Relaxed structures: Y3ZrIr2Rh2

In Y3ZrIr2Rh2, every Y atom was replaced by Sc, La, Nd or Er. Each began in the structure of Y3ZrIr2Rh2, and the atoms and the lattice relaxed within its symmetry.

Y3ZrIr2Rh2 (P4mm), relaxed in r2SCAN (VASP):
{"group": "P4mm", "cell": {"a": 3.349, "c": 13.891}, "sites": [["Ir", "1b", 0.5, 0.5, 0.1271], ["Ir", "1b", 0.5, 0.5, 0.3914], ["Rh", "1b", 0.5, 0.5, 0.611], ["Rh", "1b", 0.5, 0.5, 0.8705], ["Y", "1a", 0, 0, 0.2523], ["Y", "1a", 0, 0, 0.7479], ["Y", "1a", 0, 0, 0], ["Zr", "1a", 0, 0, 0.4998]]}

Y3ZrIr2Rh2 (P4mm), relaxed in PBEsol (VASP):
{"group": "P4mm", "cell": {"a": 3.316, "c": 13.767}, "sites": [["Ir", "1b", 0.5, 0.5, 0.127], ["Ir", "1b", 0.5, 0.5, 0.3906], ["Rh", "1b", 0.5, 0.5, 0.6115], ["Rh", "1b", 0.5, 0.5, 0.8707], ["Y", "1a", 0, 0, 0.2523], ["Y", "1a", 0, 0, 0.748], ["Y", "1a", 0, 0, 0.9999], ["Zr", "1a", 0, 0, 0.5]]}

Sc3ZrIr2Rh2 (P4mm), relaxed in PBEsol (VASP):
{"group": "P4mm", "cell": {"a": 3.167, "c": 13.18}, "sites": [["Ir", "1b", 0.5, 0.5, 0.1228], ["Ir", "1b", 0.5, 0.5, 0.373], ["Rh", "1b", 0.5, 0.5, 0.6287], ["Rh", "1b", 0.5, 0.5, 0.8755], ["Sc", "1a", 0, 0, 0.2454], ["Sc", "1a", 0, 0, 0.7546], ["Sc", "1a", 0, 0, 0.9993], ["Zr", "1a", 0, 0, 0.5007]]}

La3ZrIr2Rh2 (P4mm), relaxed in PBEsol (VASP):
{"group": "P4mm", "cell": {"a": 3.383, "c": 14.547}, "sites": [["Ir", "1b", 0.5, 0.5, 0.1276], ["Ir", "1b", 0.5, 0.5, 0.4007], ["La", "1a", 0, 0, 0], ["La", "1a", 0, 0, 0.2551], ["La", "1a", 0, 0, 0.7452], ["Rh", "1b", 0.5, 0.5, 0.6031], ["Rh", "1b", 0.5, 0.5, 0.868], ["Zr", "1a", 0, 0, 0.5002]]}

La3ZrIr2Rh2 (P4mm), held on the lattice of Y3ZrIr2Rh2, relaxed in r2SCAN (VASP):
{"group": "P4mm", "cell": {"a": 3.348, "c": 13.893}, "sites": [["Ir", "1b", 0.5, 0.5, 0.126], ["Ir", "1b", 0.5, 0.5, 0.3989], ["La", "1a", 0, 0, 0.2549], ["La", "1a", 0, 0, 0.7454], ["La", "1a", 0, 0, 0.9982], ["Rh", "1b", 0.5, 0.5, 0.6075], ["Rh", "1b", 0.5, 0.5, 0.8679], ["Zr", "1a", 0, 0, 0.5012]]}

La3ZrIr2Rh2 (P4mm), held on the lattice of Y3ZrIr2Rh2, relaxed in PBEsol (VASP):
{"group": "P4mm", "cell": {"a": 3.315, "c": 13.768}, "sites": [["Ir", "1b", 0.5, 0.5, 0.1261], ["Ir", "1b", 0.5, 0.5, 0.3976], ["La", "1a", 0, 0, 0.2552], ["La", "1a", 0, 0, 0.7453], ["La", "1a", 0, 0, 0.9981], ["Rh", "1b", 0.5, 0.5, 0.6081], ["Rh", "1b", 0.5, 0.5, 0.8683], ["Zr", "1a", 0, 0, 0.5014]]}
